Relaxed structures: NbC

In strained NbC, one C atom in 16 was replaced by B or N. All runs used one cell of 32 atoms, in which the atoms and the lattice normal to the strained plane relaxed.

NbC (I4/mmm), under +1.6% of biaxial strain in the (001) plane, relaxed in PBE (Quantum ESPRESSO):
{"group": "I4/mmm", "cell": {"a": 3.221, "c": 4.456}, "sites": [["C", "2b", 0, 0, 0.5], ["Nb", "2a", 0, 0, 0]]}

B substituting for C in NbC (I4/mmm), under +1.6% of biaxial strain in the (001) plane, 1 in 16, relaxed in PBE (Quantum ESPRESSO):
{"group": "I4/mmm", "cell": {"a": 9.109, "c": 8.926}, "sites": [["B", "2a", 0, 0, 0], ["C", "2b", 0, 0, 0.5], ["C", "4c", 0, 0.5, 0], ["C", "8h", 0.2498, 0.2498, 0.5], ["C", "16n", 0, 0.2502, 0.2502], ["Nb", "4d", 0, 0.5, 0.25], ["Nb", "4e", 0, 0, 0.2525], ["Nb", "8f", 0.25, 0.25, 0.25], ["Nb", "8i", 0, 0.2521, 0], ["Nb", "8j", 0, 0.2501, 0.5]]}

N substituting for C in NbC (I4/mmm), under +1.6% of biaxial strain in the (001) plane, 1 in 16, relaxed in PBE (Quantum ESPRESSO):
{"group": "I4/mmm", "cell": {"a": 9.109, "c": 8.912}, "sites": [["C", "2b", 0, 0, 0.5], ["C", "4c", 0, 0.5, 0], ["C", "8h", 0.2495, 0.2495, 0], ["C", "16n", 0, 0.2493, 0.2493], ["N", "2a", 0, 0, 0], ["Nb", "4d", 0, 0.5, 0.25], ["Nb", "4e", 0, 0, 0.2547], ["Nb", "8f", 0.25, 0.25, 0.25], ["Nb", "8i", 0, 0.2592, 0], ["Nb", "8j", 0, 0.2491, 0.5]]}
